Relaxed structures: Zn2SSe

Biaxial strain was applied to Zn2SSe in the (0001) plane. Positive strain is tensile. The atoms and the rest of the lattice relaxed, so that the only stress is the imposed one.

Zn2SSe (P3m1), -1.2% biaxial strain in the (0001) plane, relaxed in PBEsol:
{"group": "P3m1", "cell": {"a": 3.836, "c": 19.223}, "sites": [["S", "1a", 0, 0, 0.2084], ["S", "1a", 0, 0, 0.5419], ["S", "1b", "1/3", "2/3", 0.8749], ["Se", "1b", "1/3", "2/3", 0.3763], ["Se", "1c", "2/3", "1/3", 0.0432], ["Se", "1c", "2/3", "1/3", 0.7097], ["Zn", "1a", 0, 0, 0.3286], ["Zn", "1a", 0, 0, 0.6621], ["Zn", "1b", "1/3", "2/3", 0.5032], ["Zn", "1b", "1/3", "2/3", 0.9954], ["Zn", "1c", "2/3", "1/3", 0.1699], ["Zn", "1c", "2/3", "1/3", 0.8364]]}

Zn2SSe (P3m1), -2.4% biaxial strain in the (0001) plane, relaxed in PBEsol:
{"group": "P3m1", "cell": {"a": 3.789, "c": 19.376}, "sites": [["S", "1a", 0, 0, 0.2091], ["S", "1a", 0, 0, 0.5425], ["S", "1b", "1/3", "2/3", 0.8756], ["Se", "1b", "1/3", "2/3", 0.377], ["Se", "1c", "2/3", "1/3", 0.0438], ["Se", "1c", "2/3", "1/3", 0.7104], ["Zn", "1a", 0, 0, 0.328], ["Zn", "1a", 0, 0, 0.6614], ["Zn", "1b", "1/3", "2/3", 0.5026], ["Zn", "1b", "1/3", "2/3", 0.9947], ["Zn", "1c", "2/3", "1/3", 0.1693], ["Zn", "1c", "2/3", "1/3", 0.8358]]}

Zn2SSe (P3m1), -3.6% biaxial strain in the (0001) plane, relaxed in PBEsol:
{"group": "P3m1", "cell": {"a": 3.742, "c": 19.532}, "sites": [["S", "1a", 0, 0, 0.2097], ["S", "1a", 0, 0, 0.5431], ["S", "1b", "1/3", "2/3", 0.8762], ["Se", "1b", "1/3", "2/3", 0.3777], ["Se", "1c", "2/3", "1/3", 0.0445], ["Se", "1c", "2/3", "1/3", 0.7111], ["Zn", "1a", 0, 0, 0.3273], ["Zn", "1a", 0, 0, 0.6607], ["Zn", "1b", "1/3", "2/3", 0.502], ["Zn", "1b", "1/3", "2/3", 0.994], ["Zn", "1c", "2/3", "1/3", 0.1686], ["Zn", "1c", "2/3", "1/3", 0.8351]]}

Zn2SSe (P3m1), -3.6% biaxial strain in the (0001) plane, other dimensions held, relaxed in PBEsol:
{"group": "P3m1", "cell": {"a": 3.742, "c": 19.076}, "sites": [["S", "1a", 0, 0, 0.2089], ["S", "1a", 0, 0, 0.5423], ["S", "1b", "1/3", "2/3", 0.8754], ["Se", "1b", "1/3", "2/3", 0.3771], ["Se", "1c", "2/3", "1/3", 0.044], ["Se", "1c", "2/3", "1/3", 0.7105], ["Zn", "1a", 0, 0, 0.3278], ["Zn", "1a", 0, 0, 0.6613], ["Zn", "1b", "1/3", "2/3", 0.5027], ["Zn", "1b", "1/3", "2/3", 0.9946], ["Zn", "1c", "2/3", "1/3", 0.1694], ["Zn", "1c", "2/3", "1/3", 0.8358]]}
